Crystal record: CsInSe3 (Cc)

This crystal was built from CsAlSe3 (Cc) by replacing Al by In.

Method
HSE06: hybrid DFT (VASP), gave the structure
r2SCAN: meta-GGA DFT (VASP), relaxed for itself
PET-OMAD-S: machine-learned potential, relaxed for itself
PBEsol: plane-wave DFT (VASP), relaxed for itself

Computing times, on virtual CPUs of a shared Intel Xeon server
Method | k-points | One run
HSE06 (VASP) | 3×3×3 | 13 min on 16 CPUs
PBEsol (VASP) | 4×4×4 | 4.1 min on 1 CPU
r2SCAN (VASP) | 4×4×4 | 4 min on 2 CPUs
N12-SX (VASP) | 2×2×3 | 2.6 min on 8 CPUs
PET-OMAD-S | n/a | under 1 s on 1 CPU
One run is the wall time to compute the 10-atom cell from scratch, at fixed geometry with those k-points, plus any analysis of its bands, orbitals and charges, which differs between methods. Semilocal runs correct the energies, forces and stresses of HSE06 (VASP) for a coarse k-mesh, and a single run's time leaves them out.

The HSE06 k-mesh is coarse, which can put its gap about 0.05 eV off.

Structure
The crystal is monoclinic, Cc (No. 9), with a = 8.948 Å, b = 12.968 Å, c = 7.401 Å, β = 117.7°. Its sites are In 4a (0.043, 0.5295, 0.111); Se 4a (0.225, 0.5743, 0.490), 4a (0.278, 0.0769, 0.564), 4a (0.397, 0.1819, 0.859); Cs 4a (0.018, 0.1646, 0.015). Cs has 8 Se at 3.72 to 4.09 Å; In has 4 Se at 2.57 to 2.63 Å.

Properties
Band gap (eV): HSE06 gives 2.64, r2SCAN gives 1.93, PBEsol gives 1.39
Formation energy (eV/atom): HSE06 gives −0.853, r2SCAN gives −0.895, PET-OMAD-S gives −0.701, PBEsol gives −0.700
Volume per atom (Å³): HSE06 gives 38.00, r2SCAN gives 36.74, PET-OMAD-S gives 34.70, PBEsol gives 34.61
Bulk modulus (GPa): PET-OMAD-S gives 11
Harmonic-mean electron mass (m_e): r2SCAN gives 0.733, PBEsol gives 0.614
Harmonic-mean hole mass (m_e): r2SCAN gives 1.66, PBEsol gives 1.38

In HSE06 the valence edge is mainly Se p.

Stability
At 0 K, PET-OMAD-S finds no imaginary vibration in a supercell of 80 atoms.